Relaxed structures: GaAlO3

Biaxial strain was applied to GaAlO3 in the (0001) plane. Positive strain is tensile. The atoms and the rest of the lattice relaxed, so that the only stress is the imposed one.

GaAlO3 (R32), +0.5% biaxial strain in the (0001) plane, relaxed in PBEsol (VASP):
{"group": "R32", "cell": {"a": 4.918, "c": 13.188}, "sites": [["Al", "6c", 0, 0, 0.1035], ["Ga", "6c", 0, 0, 0.395], ["O", "9d", 0, 0.7067, 0], ["O", "9e", 0, 0.3161, 0.5]]}

GaAlO3 (R32), +0.5% biaxial strain in the (0001) plane, relaxed in LDA (GPAW):
{"group": "R32", "cell": {"a": 4.907, "c": 13.123}, "sites": [["Al", "6c", 0, 0, 0.1032], ["Ga", "6c", 0, 0, 0.3958], ["O", "9d", 0, 0.7093, 0], ["O", "9e", 0, 0.3161, 0.5]]}

GaAlO3 (R32), +1% biaxial strain in the (0001) plane, relaxed in PBEsol (VASP):
{"group": "R32", "cell": {"a": 4.943, "c": 13.147}, "sites": [["Al", "6c", 0, 0, 0.1037], ["Ga", "6c", 0, 0, 0.3946], ["O", "9d", 0, 0.7069, 0], ["O", "9e", 0, 0.3159, 0.5]]}

GaAlO3 (R32), +1% biaxial strain in the (0001) plane, relaxed in LDA (GPAW):
{"group": "R32", "cell": {"a": 4.932, "c": 13.076}, "sites": [["Al", "6c", 0, 0, 0.1035], ["Ga", "6c", 0, 0, 0.3954], ["O", "9d", 0, 0.7095, 0], ["O", "9e", 0, 0.3158, 0.5]]}

GaAlO3 (R32), +1.5% biaxial strain in the (0001) plane, relaxed in PBEsol (VASP):
{"group": "R32", "cell": {"a": 4.967, "c": 13.106}, "sites": [["Al", "6c", 0, 0, 0.104], ["Ga", "6c", 0, 0, 0.3943], ["O", "9d", 0, 0.7071, 0], ["O", "9e", 0, 0.3157, 0.5]]}

GaAlO3 (R32), +1.5% biaxial strain in the (0001) plane, relaxed in LDA (GPAW):
{"group": "R32", "cell": {"a": 4.956, "c": 13.03}, "sites": [["Al", "6c", 0, 0, 0.1038], ["Ga", "6c", 0, 0, 0.3951], ["O", "9d", 0, 0.7096, 0], ["O", "9e", 0, 0.3155, 0.5]]}

GaAlO3 (R32), +1.5% biaxial strain in the (0001) plane, other dimensions held, relaxed in PBEsol (VASP):
{"group": "R32", "cell": {"a": 4.967, "c": 13.23}, "sites": [["Al", "6c", 0, 0, 0.1037], ["Ga", "6c", 0, 0, 0.3947], ["O", "9d", 0, 0.707, 0], ["O", "9e", 0, 0.3157, 0.5]]}

GaAlO3 (R32), +1.5% biaxial strain in the (0001) plane, other dimensions held, relaxed in LDA (GPAW):
{"group": "R32", "cell": {"a": 4.956, "c": 13.171}, "sites": [["Al", "6c", 0, 0, 0.1034], ["Ga", "6c", 0, 0, 0.3955], ["O", "9d", 0, 0.7094, 0], ["O", "9e", 0, 0.3155, 0.5]]}
